Monoclinic LuAlTa2O8 from first principles

LuAlTa2O8 was modelled from ScAlTa2O8 (P2/m; itself made from AlTaO4 by substitution) by replacing Sc by Lu.

Method
Structure relaxed by r2SCAN in our DFT code. Also run on that structure: the hybrid HSE06 (VASP).

Computing times, on virtual CPUs of a shared AMD EPYC server
Method | k-points | One run
r2SCAN (our DFT code) | 5×8×3 | 55 s on 1 CPU
r2SCAN+rVV10 (our DFT code) | 5×8×3 | 28 s on 1 CPU
TASK (GPAW) | 5×8×3 | not given
HSE06 (VASP) | 3×4×2 | not given
RS-DDH (VASP) | 3×4×2 | not given
One run is the wall time to compute the 12-atom cell from scratch, at fixed geometry with those k-points, plus any analysis of its bands, orbitals and charges, which differs between methods. One run of RS-DDH (VASP) leaves out the run for its permittivity.

For the thermal conductivity, force constants were fitted to randomly displaced supercells, with k-meshes of their own, for the phonons' Boltzmann equation with three-phonon, four-phonon and isotope scattering. The crystal is perfect, ordered and at its 0 K volume, and conduction and scattering by electrons are left out. With r2SCAN or PBEsol, half of about 90 measured crystals came within a fifth and nine in ten within a factor of 2, not counting the softest and most anharmonic, for which no value is given. Heat that tunnels between modes is added, by Wigner's formula. A random alloy can conduct several times less than an ordered one, and tens of times less if its masses differ widely.

Structure
The crystal is monoclinic (P2/m). Its primitive cell in fractional coordinates:
a, b, c = 4.667, 3.101, 9.523 Å; α, β, γ = 90°, 90.8°, 90°
O 0.7261 0 0.1121
O 0.8115 0.5 0.8228
O 0.1885 0.5 0.1772
O 0.2739 0 0.8879
O 0.69 0 0.5909
O 0.7943 0.5 0.3626
O 0.2057 0.5 0.6374
O 0.31 0 0.4091
Al 0.5 0.5 0.5
Lu 0.5 0.5 0
Ta 0.0019 0 0.7304
Ta 0.9981 0 0.2696

Properties
Band gap (eV): r2SCAN gives 2.87, HSE06 gives 3.91
Formation energy (eV/atom): r2SCAN gives −3.265
Volume per atom (Å³): r2SCAN gives 11.48
Mean lattice thermal conductivity at 300 K (W/(m K)): r2SCAN gives 7.70

In r2SCAN the gap is direct; the valence edge is mainly O p; the conduction edge is mainly Ta d. In VASP, PBEsol gives a mean lattice thermal conductivity at 300 K of 7.96 W/(m K) (while in our DFT code it gives 7.07 W/(m K)).

Stability
At 0 K, r2SCAN finds no imaginary vibration at the zone centre, though the machine-learned potential PET-OMAD-S finds it unstable, with imaginary vibration in a supercell of 48 atoms (down to 60i cm⁻¹).